Relaxed structures: GdSF

In GdSF, every F atom was replaced by H, Cl or Br. Each began in the structure of GdSF, and the atoms and the lattice relaxed within its symmetry.

GdSF (P4/nmm), spin-polarized, relaxed in PBEsol (VASP):
{"group": "P4/nmm", "origin": 2, "cell": {"a": 3.79, "c": 6.81}, "sites": [["F", "2a", 0.25, 0.75, 0], ["Gd", "2c", 0.25, 0.25, 0.7708], ["S", "2c", 0.25, 0.25, 0.3561]]}

GdSF (P4/nmm), spin-polarized, relaxed in r2SCAN (VASP):
{"group": "P4/nmm", "origin": 2, "cell": {"a": 3.833, "c": 6.857}, "sites": [["F", "2a", 0.25, 0.75, 0], ["Gd", "2c", 0.25, 0.25, 0.7712], ["S", "2c", 0.25, 0.25, 0.3536]]}

GdSH (P4/nmm), spin-polarized, relaxed in PBEsol (VASP):
{"group": "P4/nmm", "origin": 2, "cell": {"a": 3.77, "c": 6.418}, "sites": [["Gd", "2c", 0.25, 0.25, 0.7851], ["H", "2a", 0.25, 0.75, 0], ["S", "2c", 0.25, 0.25, 0.3399]]}

GdSH (P4/nmm), spin-polarized, relaxed in r2SCAN (VASP):
{"group": "P4/nmm", "origin": 2, "cell": {"a": 3.811, "c": 6.566}, "sites": [["Gd", "2c", 0.25, 0.25, 0.7833], ["H", "2a", 0.25, 0.75, 0], ["S", "2c", 0.25, 0.25, 0.3414]]}

GdSCl (P4/nmm), spin-polarized, unstable to distortion according to a learned potential, relaxed in PBEsol (VASP):
{"group": "P4/nmm", "origin": 2, "cell": {"a": 4.116, "c": 7.318}, "sites": [["Cl", "2a", 0.25, 0.75, 0], ["Gd", "2c", 0.25, 0.25, 0.7326], ["S", "2c", 0.25, 0.25, 0.3607]]}

GdSCl (P4/nmm), spin-polarized, unstable to distortion according to a learned potential, relaxed in r2SCAN (VASP):
{"group": "P4/nmm", "origin": 2, "cell": {"a": 4.179, "c": 7.399}, "sites": [["Cl", "2a", 0.25, 0.75, 0], ["Gd", "2c", 0.25, 0.25, 0.7323], ["S", "2c", 0.25, 0.25, 0.3622]]}

GdSBr (P4/nmm), spin-polarized, unstable to distortion according to a learned potential, relaxed in PBEsol (VASP):
{"group": "P4/nmm", "origin": 2, "cell": {"a": 4.298, "c": 7.43}, "sites": [["Br", "2a", 0.25, 0.75, 0], ["Gd", "2c", 0.25, 0.25, 0.7213], ["S", "2c", 0.25, 0.25, 0.3614]]}

GdSBr (P4/nmm), spin-polarized, unstable to distortion according to a learned potential, relaxed in r2SCAN (VASP):
{"group": "P4/nmm", "origin": 2, "cell": {"a": 4.376, "c": 7.501}, "sites": [["Br", "2a", 0.25, 0.75, 0], ["Gd", "2c", 0.25, 0.25, 0.7218], ["S", "2c", 0.25, 0.25, 0.3644]]}
